Relaxed structures: Ge3Si3N8

In Ge3Si3N8, one Ge atom in 6 (site 2 of 3) was replaced by Ga or Sb. All runs used one cell of 28 atoms, in which the atoms and the lattice relaxed.

Ga substituting for Ge (site 2 of 3) in Ge3Si3N8 (Pm), 1 in 6, spin-polarized, relaxed in PBE (VASP):
28
Lattice="0 -6.0297 0 7.923 0 0.0455 -3.9222 3.0148 6.848" pbc="T T T"
N 5.472 -3.015 0.15
N 5.445 0 0.152
Ge 5.43 -4.514 1.188
Ge 5.43 -1.516 1.188
Si 2.319 -4.53 1.561
Si 2.319 -1.5 1.561
N 1.52 -3.015 2.014
N 1.569 0 1.998
N -1.106 -4.497 2.302
N 3.925 -4.506 2.283
N -1.106 -1.533 2.302
N 3.925 -1.524 2.283
Ge -0.203 -3.015 2.773
Ga -0.174 0 2.803
Ge 4.208 -1.508 4.132
Ge 4.208 1.508 4.132
N 0.019 -3.015 4.647
N 5.089 -3.015 4.738
N 0.027 0 4.705
N 5.091 0 4.732
N 2.456 -1.509 4.806
N 2.456 1.509 4.806
Si 1.656 -3.015 5.271
Si 1.654 0 5.279
Si -1.395 -3.015 5.703
Si -1.389 0 5.703
N -1.417 -1.507 6.649
N -1.417 1.507 6.649

Sb substituting for Ge (site 2 of 3) in Ge3Si3N8 (Pm), 1 in 6, spin-polarized, relaxed in PBE (VASP) (doubtful):
28
Lattice="0 -6.0618 0 7.9411 0 -0.0613 -4.0241 3.0309 7.0464" pbc="T T T"
N 5.601 -3.031 0.15
N 5.473 0 0.096
Ge 5.358 -4.542 1.15
Ge 5.358 -1.519 1.15
Si 2.312 -4.536 1.47
Si 2.312 -1.526 1.47
N 1.557 0 1.742
N 1.452 -3.031 1.946
N 3.873 -4.526 2.258
N 3.873 -1.535 2.258
N -1.218 -4.495 2.44
N -1.218 -1.567 2.44
Ge -0.212 -3.031 2.873
Sb -0.107 0 2.99
Ge 4.148 -1.52 4.122
Ge 4.148 1.52 4.122
N 5.039 -3.031 4.725
N 5.059 0 4.696
N -0.029 -3.031 4.754
N 2.415 -1.511 4.907
N 2.415 1.511 4.907
N -0.013 0 5.045
Si 1.602 -3.031 5.393
Si 1.651 0 5.474
Si -1.467 -3.031 5.807
Si -1.506 0 5.868
N -1.52 -1.514 6.771
N -1.52 1.514 6.771
